Crystal record: TiNiP2S6 (C2)

This crystal was built from MnNiP2S6 (C2; itself made from MnPS3 by substitution) by replacing Mn by Ti.

rev-vdW-DF2: plane-wave DFT (VASP), gave the structure
rSCAN: meta-GGA DFT (Quantum ESPRESSO), at the rev-vdW-DF2 geometry

Computing times, on virtual CPUs of a shared server
Method | k-points | One run
rev-vdW-DF2 (VASP) | 6×6×5 | not given
rSCAN (Quantum ESPRESSO) | 6×6×5 | 6.2 min on 12 CPUs
One run is the wall time to compute the 10-atom cell from scratch, at fixed geometry with those k-points, plus any analysis of its bands, orbitals and charges, which differs between methods.

A machine-learned potential finds that this structure, once disturbed, distorts and gains at least 24 meV per atom. The properties listed below are for a state with no moment on Ni. The formation energy's elemental references include orthorhombic P and the S8 molecule.

Property | Method and value
Band gap (eV) | rev-vdW-DF2 gives 0.37, rSCAN gives 0.47
Formation energy (eV/atom) | rev-vdW-DF2 gives −0.601
Volume per atom (Å³) | rev-vdW-DF2 gives 19.05

In rev-vdW-DF2 the gap is nearly direct; the valence edge is mainly Ni d and S p; the conduction edge is mainly Ti d.

The crystal is monoclinic (C2). Its primitive cell in JSON:
{"lattice_angstrom": [[2.8159, -5.3612, 0.0341], [2.8159, 5.3612, 0.0341], [-1.7751, 0.0, 6.2875]], "species": ["P", "P", "S", "S", "S", "S", "S", "S", "Ti", "Ni"], "fractional": [[0.0493, 0.0567, 0.1738], [0.9433, 0.9507, 0.8262], [0.4175, 0.0903, 0.2377], [0.9097, 0.5825, 0.7623], [0.2508, 0.2863, 0.7456], [0.7137, 0.7492, 0.2544], [0.5747, 0.9066, 0.7409], [0.0934, 0.4253, 0.2591], [0.3158, 0.6842, 0.0], [0.7318, 0.2682, 0.0]]}